Crystal record: KGaGe (P63/mmc)

This crystal was derived from KGaSi (P63/mmc) by replacing Si by Ge.

Structure relaxed by r2SCAN in the program VASP. Relaxed separately: the hybrid HSE06 (VASP), PBEsol (VASP) and the machine-learned potential PET-MAD-S 1.6+D3(BJ).

Computing times, on virtual CPUs of a shared AMD EPYC server
Method | k-points | One run
r2SCAN (VASP) | 7×7×2 | not given
r2SCAN (GPAW) | 7×7×2 | 73 s on 2 CPUs
PBEsol (VASP) | 7×7×2 | not given
r2SCAN+D3(BJ) (GPAW) | 7×7×2 | 1.8 min on 2 CPUs
HSE12s (VASP) | 4×4×1 | not given
HSE06 (VASP) | 5×5×2 | not given
PET-MAD-S 1.6+D3(BJ) | n/a | under 1 s on 1 CPU
One run is the wall time to compute the 6-atom cell from scratch, at fixed geometry with those k-points, plus any analysis of its bands, orbitals and charges, which differs between methods. Semilocal runs correct the energies, forces and stresses of HSE06 (VASP) for a coarse k-mesh, and a single run's time leaves them out.

The HSE06 k-mesh is coarse, which can put its gap about 0.05 eV off.

data_KGaGe
_symmetry_space_group_name_H-M 'P63/mmc'
_symmetry_Int_Tables_number 194
_cell_length_a 4.219
_cell_length_b 4.219
_cell_length_c 10.852
_cell_angle_alpha 90
_cell_angle_beta 90
_cell_angle_gamma 120
loop_
_atom_site_label
_atom_site_fract_x
_atom_site_fract_y
_atom_site_fract_z
Ge1 0.6667 0.3333 0.25
K1 0 0 0
Ga1 0.3333 0.6667 0.25

Property | r2SCAN | HSE06 | PBEsol | PET-MAD-S 1.6+D3(BJ)
Band gap (eV) | 0.42 | 0.73 | 0.23 | n/a
Formation energy (eV/atom) | −0.286 | −0.223 | −0.201 | −0.293
Volume per atom (Å³) | 27.88 | 28.54 | 27.49 | 27.04
Bulk modulus (GPa) | n/a | n/a | 32 | 34
Harmonic-mean electron mass (m_e) | 0.337 | 0.325 | n/a | n/a
Harmonic-mean hole mass (m_e) | 0.07 | 0.09 | n/a | n/a
Shear modulus (GPa) | n/a | n/a | 24 | 27
Debye temperature from elasticity (K) | n/a | n/a | 279 | 292
Highest TO phonon at Γ (cm⁻¹) | 276 | n/a | 272 | 279

In r2SCAN the gap is indirect; the valence edge is mainly Ge p and Ga p; the conduction edge is mainly Ga p.

At 0 K, r2SCAN finds it unstable, with imaginary vibration at the zone centre (down to 26i cm⁻¹), though r2SCAN in the program GPAW finds no imaginary vibration at the zone centre.